Relaxed structures: TaNbP2

Films of TaNbP2 with (010) faces were cut to different thicknesses. Each has the bulk's composition, and bare surfaces. Indices refer to the conventional cell of the ordered crystal (Pc). On the tetragonal axes of the simpler crystal in which Ta and Nb aren't told apart, (010) is of the type {110}. The in-plane lattice was held at the bulk's, and all atoms relaxed.

The (010) surface of TaNbP2 (Pc), 4.7 Å film, relaxed in r2SCAN (VASP):
8
Lattice="6.1715 0.0119 0 -1.8075 4.3524 0 0 0 16.5185" pbc="T T F"
P 0.879 0.223 6.346
Ta -0.761 2.112 6.984
P 2.991 2.689 7.263
Nb 2.995 0.063 7.738
Nb 6.081 0.069 8.781
P -0.094 2.683 9.255
Ta 2.325 2.118 9.535
P 3.965 0.229 10.173

The (010) surface of TaNbP2 (Pc), 9.4 Å film, relaxed in r2SCAN (VASP):
16
Lattice="6.1715 0.0119 0 -1.8075 4.3524 0 0 0 21.2066" pbc="T T F"
P 0.908 0.296 6.362
Ta -0.816 2.152 6.725
P 3.004 2.541 7.504
Nb 3.036 0.013 7.738
Nb 6.147 0.014 8.803
P -0.056 2.587 8.92
P 3.967 0.384 10.029
Ta 2.191 2.199 9.959
P 0.882 0.378 11.178
Ta -0.895 2.193 11.247
P 3.03 2.592 12.287
Nb 3.061 0.008 12.403
Nb 6.122 0.019 13.469
P -0.082 2.535 13.703
Ta 2.27 2.158 14.482
P 3.994 0.302 14.845

The (010) surface of TaNbP2 (Pc), 14.1 Å film, relaxed in r2SCAN (VASP):
24
Lattice="6.1715 0.0119 0 -1.8075 4.3524 0 0 0 25.8947" pbc="T T F"
P 0.907 0.29 6.347
Ta -0.808 2.147 6.711
P 3.013 2.536 7.51
Nb 3.044 0.005 7.719
Nb 6.153 0.014 8.793
P -0.04 2.584 8.901
P 3.963 0.381 10.011
Ta 2.198 2.2 9.97
P 0.868 0.374 11.178
Ta 5.251 2.197 11.199
P 3.037 2.549 12.344
Nb 3.07 0.009 12.363
Nb 6.156 0.015 13.531
P -0.049 2.543 13.551
P 3.954 0.38 14.716
Ta 2.166 2.191 14.696
P 0.878 0.375 15.884
Ta -0.887 2.194 15.925
P 3.046 2.59 16.994
Nb 3.067 0.008 17.102
Nb 6.13 0.011 18.176
P -0.073 2.53 18.385
Ta 2.277 2.153 19.183
P 3.993 0.296 19.548
